Relaxed structures: SnSi7C8

In SnSi7C8, every Sn atom was replaced by Ge or Zr. Each began in the structure of SnSi7C8, and the atoms and the lattice relaxed within its symmetry.

SnSi7C8 (P3m1), relaxed in PBEsol:
{"group": "P3m1", "cell": {"a": 3.137, "c": 20.625}, "sites": [["C", "1a", 0, 0, 0.2644], ["C", "1a", 0, 0, 0.5054], ["C", "1a", 0, 0, 0.7487], ["C", "1a", 0, 0, 0.9921], ["C", "1b", "1/3", "2/3", 0.1125], ["C", "1b", "1/3", "2/3", 0.6267], ["C", "1c", "2/3", "1/3", 0.3833], ["C", "1c", "2/3", "1/3", 0.87], ["Si", "1a", 0, 0, 0.0837], ["Si", "1a", 0, 0, 0.3537], ["Si", "1a", 0, 0, 0.5969], ["Si", "1a", 0, 0, 0.8403], ["Si", "1b", "1/3", "2/3", 0.7185], ["Si", "1c", "2/3", "1/3", 0.4752], ["Si", "1c", "2/3", "1/3", 0.9619], ["Sn", "1b", "1/3", "2/3", 0.2187]]}

GeSi7C8 (P3m1), relaxed in PBEsol:
{"group": "P3m1", "cell": {"a": 3.097, "c": 20.276}, "sites": [["C", "1a", 0, 0, 0.2543], ["C", "1a", 0, 0, 0.5016], ["C", "1a", 0, 0, 0.7497], ["C", "1a", 0, 0, 0.9979], ["C", "1b", "1/3", "2/3", 0.1212], ["C", "1b", "1/3", "2/3", 0.6253], ["C", "1c", "2/3", "1/3", 0.3771], ["C", "1c", "2/3", "1/3", 0.8735], ["Ge", "1b", "1/3", "2/3", 0.2193], ["Si", "1a", 0, 0, 0.0911], ["Si", "1a", 0, 0, 0.3467], ["Si", "1a", 0, 0, 0.5948], ["Si", "1a", 0, 0, 0.8429], ["Si", "1b", "1/3", "2/3", 0.7188], ["Si", "1c", "2/3", "1/3", 0.4706], ["Si", "1c", "2/3", "1/3", 0.967]]}

ZrSi7C8 (P3m1), unstable to distortion according to a learned potential, relaxed in PBEsol:
{"group": "P3m1", "cell": {"a": 3.122, "c": 20.801}, "sites": [["C", "1a", 0, 0, 0.2667], ["C", "1a", 0, 0, 0.507], ["C", "1a", 0, 0, 0.7484], ["C", "1a", 0, 0, 0.9896], ["C", "1b", "1/3", "2/3", 0.1097], ["C", "1b", "1/3", "2/3", 0.6273], ["C", "1c", "2/3", "1/3", 0.3859], ["C", "1c", "2/3", "1/3", 0.8687], ["Si", "1a", 0, 0, 0.0813], ["Si", "1a", 0, 0, 0.3565], ["Si", "1a", 0, 0, 0.5981], ["Si", "1a", 0, 0, 0.8396], ["Si", "1b", "1/3", "2/3", 0.7188], ["Si", "1c", "2/3", "1/3", 0.4773], ["Si", "1c", "2/3", "1/3", 0.9602], ["Zr", "1b", "1/3", "2/3", 0.2169]]}

ZrSi7C8 (P3m1), unstable to distortion according to a learned potential, relaxed in r2SCAN:
{"group": "P3m1", "cell": {"a": 3.126, "c": 20.824}, "sites": [["C", "1a", 0, 0, 0.267], ["C", "1a", 0, 0, 0.5071], ["C", "1a", 0, 0, 0.7483], ["C", "1a", 0, 0, 0.9895], ["C", "1b", "1/3", "2/3", 0.1095], ["C", "1b", "1/3", "2/3", 0.6273], ["C", "1c", "2/3", "1/3", 0.3861], ["C", "1c", "2/3", "1/3", 0.8686], ["Si", "1a", 0, 0, 0.081], ["Si", "1a", 0, 0, 0.3566], ["Si", "1a", 0, 0, 0.5981], ["Si", "1a", 0, 0, 0.8394], ["Si", "1b", "1/3", "2/3", 0.7187], ["Si", "1c", "2/3", "1/3", 0.4774], ["Si", "1c", "2/3", "1/3", 0.96], ["Zr", "1b", "1/3", "2/3", 0.2173]]}
